Relaxed structures: KAgF3

Films of KAgF3 with (100) faces were cut to different thicknesses. Each has the bulk's composition, and bare surfaces. The in-plane lattice was held at the bulk's, and all atoms relaxed.

KAgF3 (Pnma), relaxed in r2SCAN+rVV10:
{"group": "Pnma", "cell": {"a": 6.097, "b": 8.509, "c": 5.991}, "sites": [["Ag", "4a", 0, 0, 0], ["F", "4c", 0.0097, 0.75, 0.9463], ["F", "8d", 0.206, 0.5289, 0.2824], ["K", "4c", 0.0359, 0.25, 0.5068]]}

The (100) surface of KAgF3 (Pnma), 6.2 Å film, relaxed in r2SCAN:
20
Lattice="8.5367 0 0 0 6.0286 0 0 0 18.5992" pbc="T T F"
F 0 1.823 6.793
F 4.268 1.823 6.793
Ag 0 0.041 7.725
Ag 4.268 0.041 7.725
F 2.134 0.011 7.801
F 6.403 0.011 7.801
K 2.134 2.872 7.871
K 6.403 2.872 7.871
F 0 4.296 8.722
F 4.268 4.296 8.722
F 0 1.282 9.877
F 4.268 1.282 9.877
K 2.134 5.886 10.728
K 6.403 5.886 10.728
F 2.134 3.025 10.798
F 6.403 3.025 10.799
Ag 0 3.055 10.874
Ag 4.268 3.055 10.874
F 0 4.837 11.806
F 4.268 4.837 11.806

The (100) surface of KAgF3 (Pnma), 6.2 Å film, relaxed in PBEsol:
20
Lattice="8.5219 0 0 0 6.0107 0 0 0 18.5992" pbc="T T F"
F -0.001 1.81 6.788
F 4.262 1.81 6.788
Ag 0 0.042 7.724
Ag 4.261 0.042 7.724
F 2.13 0.014 7.792
F 6.391 0.012 7.793
K 2.13 2.873 7.831
K 6.391 2.873 7.834
F 0.001 4.277 8.687
F 4.26 4.277 8.687
F -0.001 1.272 9.913
F 4.262 1.272 9.913
F 2.13 3.018 10.806
F 6.391 3.019 10.807
K 2.13 5.879 10.766
K 6.391 5.879 10.768
Ag 0 3.048 10.875
Ag 4.261 3.048 10.875
F 0.001 4.815 11.811
F 4.26 4.815 11.811

The (100) surface of KAgF3 (Pnma), 6.2 Å film, relaxed in r2SCAN+rVV10:
20
Lattice="8.5063 0 0 0 5.9907 0 0 0 18.5992" pbc="T T F"
F 0 1.823 6.801
F 4.253 1.823 6.801
Ag 0 0.04 7.728
Ag 4.253 0.04 7.728
F 2.127 0.007 7.811
F 6.38 0.007 7.811
K 2.127 2.849 7.9
K 6.38 2.849 7.9
F 0 4.267 8.741
F 4.253 4.267 8.741
F 0 1.272 9.858
F 4.253 1.272 9.858
K 2.127 5.844 10.699
K 6.38 5.844 10.699
F 2.127 3.003 10.789
F 6.38 3.003 10.789
Ag 0 3.035 10.871
Ag 4.253 3.035 10.871
F 0 4.818 11.799
F 4.253 4.818 11.799

The (100) surface of KAgF3 (Pnma), 9.2 Å film, relaxed in r2SCAN:
30
Lattice="8.5367 0 0 0 6.0286 0 0 0 21.6763" pbc="T T F"
F 4.273 1.723 6.76
F 8.532 1.723 6.76
Ag 4.272 5.975 7.706
Ag 8.533 5.975 7.706
K 2.134 2.794 7.832
F 6.403 5.921 7.754
F 2.134 5.963 7.808
K 6.403 2.764 7.892
F 0.007 4.219 8.741
F 4.261 4.219 8.741
F 4.333 1.243 9.768
F 8.472 1.243 9.768
K 2.134 0.017 10.778
Ag 0 3.014 10.838
F 2.134 2.953 10.797
Ag 4.268 3.014 10.838
F 6.403 3.075 10.879
K 6.403 6.011 10.899
F 0.065 4.785 11.908
F 4.203 4.785 11.908
F 4.276 1.809 12.936
F 8.529 1.809 12.936
K 6.403 3.234 13.845
K 2.134 3.265 13.784
F 2.134 0.107 13.922
F 6.403 0.066 13.868
Ag 0.004 0.054 13.97
Ag 4.264 0.054 13.97
F 0.005 4.305 14.917
F 4.263 4.305 14.917

The (100) surface of KAgF3 (Pnma), 9.2 Å film, relaxed in PBEsol:
30
Lattice="8.5219 0 0 0 6.0107 0 0 0 21.6763" pbc="T T F"
F 4.268 1.711 6.744
F 8.515 1.711 6.744
F 6.391 5.897 7.718
Ag 4.266 5.959 7.696
Ag 8.516 5.959 7.696
K 2.13 2.794 7.773
F 2.13 5.958 7.8
K 6.391 2.762 7.853
F 0.011 4.2 8.698
F 4.25 4.2 8.698
F 4.344 1.242 9.789
F 8.438 1.242 9.789
K 2.13 0.018 10.748
F 2.13 2.926 10.787
Ag 0 3.005 10.838
Ag 4.261 3.005 10.838
F 6.391 3.084 10.89
K 6.391 5.993 10.928
F 0.084 4.769 11.887
F 4.177 4.769 11.887
F 4.272 1.81 12.978
F 8.511 1.81 12.978
K 2.13 3.248 13.824
F 6.391 0.053 13.876
K 6.391 3.216 13.903
Ag 0.005 0.052 13.98
F 2.13 0.114 13.958
Ag 4.256 0.052 13.98
F 0.007 4.3 14.932
F 4.254 4.3 14.932

The (100) surface of KAgF3 (Pnma), 9.2 Å film, relaxed in r2SCAN+rVV10:
30
Lattice="8.5063 0 0 0 5.9907 0 0 0 21.6763" pbc="T T F"
F 4.257 1.724 6.79
F 8.502 1.724 6.79
Ag 4.256 5.933 7.73
Ag 8.504 5.933 7.73
F 2.127 5.915 7.838
F 6.38 5.882 7.799
K 6.38 2.743 7.931
K 2.127 2.768 7.882
F 0.005 4.187 8.779
F 4.248 4.187 8.779
F 4.304 1.225 9.771
F 8.456 1.225 9.771
K 2.127 0.018 10.797
F 2.127 2.947 10.807
Ag 0 2.995 10.838
Ag 4.253 2.995 10.838
F 6.38 3.044 10.869
K 6.38 5.973 10.88
F 0.051 4.766 11.905
F 4.202 4.766 11.905
F 4.259 1.804 12.898
F 8.501 1.804 12.898
K 2.127 3.247 13.745
F 6.38 0.076 13.838
K 6.38 3.222 13.794
Ag 0.003 0.057 13.946
F 2.127 0.108 13.877
Ag 4.25 0.057 13.946
F 0.004 4.267 14.887
F 4.249 4.267 14.887

The (100) surface of KAgF3 (Pnma), 12.3 Å film, relaxed in r2SCAN+rVV10:
40
Lattice="8.5063 0 0 0 5.9907 0 0 0 24.7534" pbc="T T F"
F 4.272 1.774 6.802
F 8.487 1.774 6.802
Ag 4.258 5.979 7.746
Ag 8.501 5.979 7.746
F 6.38 5.896 7.808
K 2.127 2.808 7.872
F 2.127 5.98 7.854
K 6.38 2.792 7.967
F 0.037 4.243 8.827
F 4.216 4.243 8.827
F 4.334 1.274 9.771
F 8.425 1.274 9.771
K 2.127 0.045 10.764
F 2.127 2.946 10.84
Ag 4.256 3.051 10.843
Ag 8.503 3.051 10.843
F 6.38 3.161 10.857
K 6.38 0.048 10.96
F 0.085 4.79 11.971
F 4.168 4.79 11.971
F 4.338 1.794 12.782
F 8.421 1.794 12.782
K 2.127 3.043 13.793
Ag 0.003 0.055 13.911
Ag 4.25 0.055 13.911
F 2.127 0.165 13.896
F 6.38 5.941 13.913
K 6.38 3.041 13.989
F 0.081 4.27 14.982
F 4.172 4.27 14.982
F 4.29 1.248 15.926
F 8.469 1.248 15.926
K 2.127 5.788 16.787
F 2.127 2.901 16.946
F 6.38 2.985 16.899
K 6.38 5.803 16.881
Ag 0.005 2.983 17.007
Ag 4.248 2.983 17.007
F 0.019 4.769 17.952
F 4.234 4.769 17.952
